Relaxed structures: GeCu2O4

In GeCu2O4, one O atom in 16 was replaced by P, Cl or Se. All runs used one cell of 28 atoms, in which the atoms and the lattice relaxed.

P substituting for O in GeCu2O4 (I41/amd), 1 in 16, spin-polarized, relaxed in r2SCAN:
28
Lattice="-2.7562 -2.7131 5.0208 2.7945 2.9142 5.1503 -5.6101 5.6874 0.0853" pbc="T T T"
O -4.098 2.791 1.374
Cu -2.807 4.242 1.359
O -1.48 2.849 1.575
Ge -0.032 2.907 2.603
O -0.034 1.452 3.638
Cu -1.51 0.248 3.849
P -5.609 4.416 3.945
Cu -4.078 5.924 3.986
O -2.76 -1.18 4.078
O -2.897 1.556 4.092
O -2.794 4.432 4.169
O -2.681 7.238 4.183
Ge -8.312 2.997 5.137
Ge -2.798 2.948 5.164
O -1.303 2.921 6.124
O 1.35 2.913 6.135
O -4.235 2.936 6.223
Cu 0.015 1.51 6.342
O -6.936 2.927 6.269
Cu 0.04 4.323 6.351
Cu -5.614 4.361 6.416
O -4.272 5.76 6.558
O -1.306 0.131 6.654
Ge -2.781 5.689 7.523
O -2.773 1.642 8.647
O -2.765 4.249 8.555
Cu -4.157 3.015 8.921
Cu -1.388 3.001 8.912

P substituting for O in GeCu2O4 (I41/amd), 1 in 16, spin-polarized, relaxed in PBEsol (doubtful):
28
Lattice="-2.8014 -2.7 4.9447 2.7893 2.9389 5.0652 -5.6202 5.6681 0.1332" pbc="T T T"
O -4.107 2.789 1.375
Cu -2.81 4.231 1.358
O -1.491 2.837 1.553
O -0.011 1.428 3.594
Cu -1.517 0.258 3.789
Cu -4.12 5.921 3.95
O -2.78 -1.173 3.981
O -2.919 1.555 3.99
P -5.628 4.409 4.046
O -2.866 4.466 4.07
O -2.723 7.235 4.089
Ge -8.394 2.971 5.097
Ge -2.84 2.952 5.08
O -1.329 2.954 6.029
O -4.277 2.927 6.149
O 1.332 2.931 6.077
O -6.991 2.905 6.217
Cu -0.013 1.545 6.276
Cu 0.019 4.343 6.264
Cu -5.655 4.367 6.384
O -1.344 0.175 6.53
O -4.3 5.791 6.513
Ge -2.823 0.225 7.508
Ge -2.79 5.713 7.46
O -2.818 4.284 8.538
O -2.827 1.671 8.555
Cu -4.225 3.035 8.802
Cu -1.427 3.025 8.804

Cl substituting for O in GeCu2O4 (I41/amd), 1 in 16, spin-polarized, relaxed in r2SCAN:
28
Lattice="-2.7923 -2.7186 5.0002 2.7966 2.9624 5.1333 -5.6019 5.6942 0.1284" pbc="T T T"
O -4.081 2.812 1.382
Cu -2.782 4.294 1.392
O -1.476 2.879 1.61
O -0.004 1.5 3.65
Cl -5.607 4.274 3.682
Cu -1.492 0.297 3.93
Cu -1.396 5.752 3.926
Cu -4.108 5.99 4.039
O -2.792 -1.169 4.123
O -2.923 1.569 4.127
O -2.806 4.504 4.214
O -2.681 7.281 4.249
Ge -2.761 -2.68 5.049
Ge -2.832 2.994 5.155
O -1.341 2.996 6.138
O -6.935 2.971 6.242
O -4.269 3.01 6.219
O 1.346 2.952 6.166
Cu -0.02 1.576 6.342
Cu 0.064 4.376 6.357
Cu -5.66 4.391 6.519
O -4.298 5.787 6.52
O -1.332 0.167 6.609
Ge -2.789 5.528 7.361
Ge -2.803 0.22 7.614
O -2.794 1.669 8.628
O -2.792 4.28 8.562
Cu -1.404 3.027 8.932

Cl substituting for O in GeCu2O4 (I41/amd), 1 in 16, spin-polarized, relaxed in PBEsol (doubtful: it relaxed to a cell whose proportions differ from the given one's by over 8%):
28
Lattice="-2.7926 -2.7176 5.045 2.7955 2.9575 5.1763 -5.5963 5.6835 0.1283" pbc="T T T"
O -4.05 2.805 1.409
Cu -2.779 4.289 1.4
O -1.494 2.875 1.633
O -0.004 1.485 3.669
Cl -5.602 4.28 3.709
Cu -1.474 0.289 3.964
Cu -1.395 5.746 3.959
Cu -4.121 5.974 4.072
O -2.784 -1.15 4.174
O -2.912 1.537 4.178
O -2.81 4.518 4.262
O -2.686 7.239 4.296
Ge -2.759 -2.683 5.091
Ge -2.831 2.988 5.197
O 1.333 2.944 6.204
O -1.324 2.994 6.176
O -6.92 2.955 6.29
O -4.281 3.003 6.263
Cu -0.021 1.574 6.389
Cu 0.069 4.366 6.41
Cu -5.661 4.376 6.565
O -4.323 5.773 6.587
O -1.312 0.166 6.677
Ge -2.787 5.505 7.411
Ge -2.802 0.222 7.674
O -2.79 4.263 8.644
O -2.793 1.686 8.689
Cu -1.402 3.022 9.015

Se substituting for O in GeCu2O4 (I41/amd), 1 in 16, spin-polarized, relaxed in r2SCAN:
28
Lattice="-2.7668 -2.7104 5.2424 2.7852 2.9332 5.3731 -5.5599 5.652 0.1114" pbc="T T T"
O -4.04 2.782 1.41
Cu -2.764 4.235 1.433
O -1.476 2.831 1.736
O 0.002 1.494 3.788
Se -5.568 4.21 4.049
Cu -1.498 0.292 4.076
Cu -4.054 5.936 4.204
O -2.917 1.561 4.354
O -2.82 -1.108 4.452
O -2.729 4.502 4.498
O -2.635 7.232 4.464
Ge -2.724 -2.666 5.305
Ge -2.809 2.971 5.409
O -1.292 2.929 6.342
O 1.33 2.905 6.389
O -4.217 2.928 6.514
Cu -0.006 1.52 6.587
O -6.905 2.91 6.551
Cu 0.062 4.321 6.627
Cu -5.597 4.32 6.787
O -4.264 5.723 6.791
O -1.296 0.135 6.981
Ge -2.756 5.618 7.708
Ge -2.771 0.2 7.97
O -2.755 4.179 8.705
O -2.757 1.646 8.987
Cu -4.119 3.021 9.306
Cu -1.405 3.018 9.311

Se substituting for O in GeCu2O4 (I41/amd), 1 in 16, spin-polarized, relaxed in PBEsol (doubtful: it relaxed to a cell whose proportions differ from the given one's by over 8%):
28
Lattice="-2.7662 -2.688 5.194 2.7844 2.945 5.3419 -5.5641 5.6469 0.1289" pbc="T T T"
O -4.03 2.78 1.394
Cu -2.765 4.241 1.432
O -1.482 2.835 1.693
O -0.001 1.496 3.786
Cu -1.475 0.297 4.042
Se -5.563 4.217 4.091
Cu -4.08 5.94 4.182
O -2.778 -1.1 4.315
O -2.898 1.555 4.299
O -2.774 4.515 4.401
O -2.657 7.216 4.421
Ge -8.282 2.993 5.363
Ge -2.816 2.979 5.36
O -1.301 2.962 6.321
O 1.334 2.926 6.36
Cu -0.009 1.551 6.537
O -6.914 2.914 6.531
O -4.208 2.949 6.506
Cu 0.065 4.334 6.585
Cu -5.607 4.324 6.788
O -4.291 5.739 6.768
O -1.291 0.158 6.901
Ge -2.758 5.636 7.662
Ge -2.775 0.236 7.893
O -2.759 4.289 8.822
O -2.762 1.668 8.95
Cu -4.115 3.045 9.246
Cu -1.417 3.042 9.261
